Relaxed structures: MnMoO4

One point defect at a time was put into MnMoO4: Mo vacancy; Mn-on-Mo antisite; Li interstitial. The perfect cell has 24 atoms. Its lattice was held, and the atoms relaxed.

MnMoO4 (P2/c), spin-polarized, not the ground state, relaxed in r2SCAN:
{"group": "P2/c", "cell": {"a": 4.547, "b": 5.468, "c": 4.805, "beta": 91.73}, "sites": [["Mn", "2e", 0, 0.1295, 0.75], ["Mo", "2f", 0.5, 0.3775, 0.25], ["O", "4g", 0.2302, 0.1225, 0.0812], ["O", "4g", 0.2469, 0.3659, 0.596]]}

A neutral Mo vacancy in MnMoO4 (P2/c), 24-atom cell, spin-polarized, not the ground state, relaxed in r2SCAN:
23
Lattice="-4.4499 0 -4.758 4.6431 0 -4.8492 4.5465 -5.468 -0.0456" pbc="T T T"
Mo 2.422 -3.416 -8.732
Mn 0.169 -0.718 -8.406
O 3.617 -4.851 -7.678
O 3.482 -2.096 -7.633
O 1.395 -3.405 -6.851
O 1.146 -0.666 -6.765
Mn 4.482 -4.746 -6.013
Mo 2.394 -1.911 -6.027
O 3.642 -0.666 -5.29
O -1.031 -3.494 -5.155
O 3.393 -3.405 -5.203
O -0.894 -0.58 -5.149
O 5.69 -4.773 -4.503
O 1.171 -4.851 -4.377
O 1.306 -2.096 -4.422
O 5.786 -2.075 -4.381
Mn 0.072 -0.754 -3.603
Mo 2.366 -3.416 -3.322
O 3.452 -2.075 -2.916
O 3.548 -4.773 -2.794
O 1.176 -3.494 -2.05
O 1.039 -0.58 -2.057
Mn 4.756 -4.746 -1.283

A neutral Mo vacancy in MnMoO4 (P2/c), 24-atom cell, spin-polarized, not the ground state, relaxed in LDA:
23
Lattice="-4.3876 0 -4.7225 4.5216 0 -4.76 4.4546 -5.4093 -0.0188" pbc="T T T"
Mo 2.342 -3.397 -8.564
Mn 0.117 -0.729 -8.297
O 3.477 -4.757 -7.548
O 3.399 -1.988 -7.538
O 1.298 -3.382 -6.71
O 1.075 -0.677 -6.702
Mn 4.365 -4.711 -5.93
Mo 2.311 -1.901 -5.936
O 3.324 -3.382 -5.162
O 3.547 -0.677 -5.17
O -1.026 -3.501 -5.118
O -0.913 -0.586 -5.08
O 5.515 -4.746 -4.404
O 1.145 -4.757 -4.324
O 1.223 -1.988 -4.334
O 5.626 -2.04 -4.235
Mn 0.05 -0.705 -3.556
Mo 2.28 -3.397 -3.308
O 3.384 -2.04 -2.915
O 3.495 -4.746 -2.746
O 1.126 -3.501 -1.994
O 1.013 -0.586 -2.032
Mn 4.644 -4.711 -1.219

A neutral Mn-on-Mo antisite in MnMoO4 (P2/c), 24-atom cell, spin-polarized, not the ground state, relaxed in r2SCAN:
24
Lattice="-4.4499 0 -4.758 4.6431 0 -4.8492 4.5465 -5.468 -0.0456" pbc="T T T"
Mo 2.427 -3.68 -8.502
Mn 0.169 -0.953 -8.406
O 3.626 -4.815 -7.712
O 3.483 -2.14 -7.534
O 1.386 -3.318 -6.925
O 1.23 -0.612 -6.797
Mn 4.583 -4.593 -6.048
Mo 2.394 -1.759 -6.027
O 3.558 -0.612 -5.257
O -1.117 -3.331 -5.153
O -0.952 -0.636 -5.198
O 3.402 -3.318 -5.129
O 5.693 -4.842 -4.453
O 1.305 -2.14 -4.521
O 5.929 -2.101 -4.514
O 1.162 -4.815 -4.343
Mo 2.361 -3.68 -3.553
Mn 0.072 -0.93 -3.603
O 3.545 -4.842 -2.844
O 3.309 -2.101 -2.782
O 1.262 -3.331 -2.053
O 1.096 -0.636 -2.008
Mn 4.655 -4.593 -1.248
Mn 2.297 -1.84 -1.224

A neutral Mn-on-Mo antisite in MnMoO4 (P2/c), 24-atom cell, spin-polarized, not the ground state, relaxed in LDA (doubtful):
24
Lattice="-4.3876 0 -4.7225 4.5216 0 -4.76 4.4546 -5.4093 -0.0188" pbc="T T T"
Mo 2.33 -3.405 -8.44
Mn 0.117 -0.685 -8.297
O 3.436 -1.987 -7.563
O 3.519 -4.722 -7.542
O 1.255 -3.424 -6.714
O 1.111 -0.671 -6.722
Mn 4.452 -4.717 -5.934
Mo 2.311 -1.95 -5.936
O -1.03 -3.418 -5.209
O 3.367 -3.424 -5.158
O -0.99 -0.681 -5.131
O 3.511 -0.671 -5.15
O 5.523 -4.751 -4.393
O 5.641 -1.975 -4.354
O 1.103 -4.722 -4.33
O 1.186 -1.987 -4.309
Mn 0.05 -0.748 -3.556
Mo 2.292 -3.405 -3.432
O 3.486 -4.751 -2.757
O 3.368 -1.975 -2.795
O 1.09 -0.681 -1.981
O 1.131 -3.418 -1.903
Mn 4.558 -4.717 -1.215
Mn 2.244 -2.024 -1.195

A neutral Li interstitial in MnMoO4 (P2/c), 24-atom cell, spin-polarized, not the ground state, relaxed in r2SCAN:
25
Lattice="-4.4499 0 -4.758 4.6431 0 -4.8492 4.5465 -5.468 -0.0456" pbc="T T T"
Mo 2.442 -3.423 -8.429
Mn 0.193 -0.684 -8.414
O 3.544 -1.989 -7.656
O 3.659 -4.791 -7.634
O 1.215 -3.496 -6.774
O 1.173 -0.641 -6.816
Mn 4.667 -4.761 -6.05
Li 4.667 -2.111 -6.05
Mo 2.251 -2.077 -6.011
O 3.527 -3.451 -5.309
O -0.974 -3.496 -5.235
O 3.618 -0.706 -5.227
O -0.932 -0.641 -5.193
O 5.676 -4.791 -4.466
O 1.147 -4.792 -4.432
O 5.791 -1.989 -4.444
O 1.152 -1.991 -4.329
Mo 2.346 -3.389 -3.625
Mn 0.048 -0.684 -3.595
O 3.539 -1.991 -2.922
O 3.544 -4.792 -2.819
O 1.073 -0.706 -2.024
O 1.164 -3.451 -1.942
Mn 4.571 -4.782 -1.246
Mo 2.441 -2.077 -1.24

A neutral Li interstitial in MnMoO4 (P2/c), 24-atom cell, spin-polarized, not the ground state, relaxed in LDA:
25
Lattice="-4.3876 0 -4.7225 4.5216 0 -4.76 4.4546 -5.4093 -0.0188" pbc="T T T"
Mo 2.344 -3.399 -8.307
Mn 0.128 -0.662 -8.316
O 3.535 -4.722 -7.514
O 3.439 -1.953 -7.541
O 1.149 -3.469 -6.674
O 1.104 -0.65 -6.737
Mn 4.538 -4.716 -5.945
Li 4.538 -2.109 -5.945
Mo 2.165 -2.027 -5.933
O -0.981 -3.469 -5.179
O 3.415 -3.423 -5.23
O -0.936 -0.65 -5.117
O 3.483 -0.713 -5.147
O 1.107 -4.725 -4.37
O 5.542 -4.722 -4.377
O 5.638 -1.953 -4.35
O 1.109 -1.964 -4.259
Mo 2.278 -3.385 -3.565
Mn 0.039 -0.662 -3.537
O 3.446 -1.964 -2.872
O 3.448 -4.725 -2.761
O 1.072 -0.713 -1.983
O 1.14 -3.423 -1.901
Mn 4.471 -4.752 -1.204
Mo 2.39 -2.027 -1.197
